Relaxed structures: Hf4ZrS2Se8

In Hf4ZrS2Se8 at 6 GPa, every Hf atom was replaced by Ti or Sn. Each began in the structure of Hf4ZrS2Se8, and the atoms and the lattice relaxed at 6 GPa within its symmetry.

Ti4ZrS2Se8 (P-3m1), at 6 GPa, relaxed in PBE+D3(BJ) (VASP):
{"group": "P-3m1", "cell": {"a": 3.406, "c": 27.836}, "sites": [["S", "2d", "1/3", "2/3", 0.7563], ["Se", "2d", "1/3", "2/3", 0.1563], ["Se", "2d", "1/3", "2/3", 0.3494], ["Se", "2d", "1/3", "2/3", 0.5624], ["Se", "2d", "1/3", "2/3", 0.9556], ["Ti", "2c", 0, 0, 0.1004], ["Ti", "2c", 0, 0, 0.2923], ["Zr", "1b", 0, 0, 0.5]]}

Sn4ZrS2Se8 (P-3m1), at 6 GPa, relaxed in PBE+D3(BJ) (VASP):
{"group": "P-3m1", "cell": {"a": 3.702, "c": 27.651}, "sites": [["S", "2d", "1/3", "2/3", 0.7563], ["Se", "2d", "1/3", "2/3", 0.1601], ["Se", "2d", "1/3", "2/3", 0.3539], ["Se", "2d", "1/3", "2/3", 0.5574], ["Se", "2d", "1/3", "2/3", 0.9563], ["Sn", "2c", 0, 0, 0.1021], ["Sn", "2c", 0, 0, 0.2962], ["Zr", "1b", 0, 0, 0.5]]}
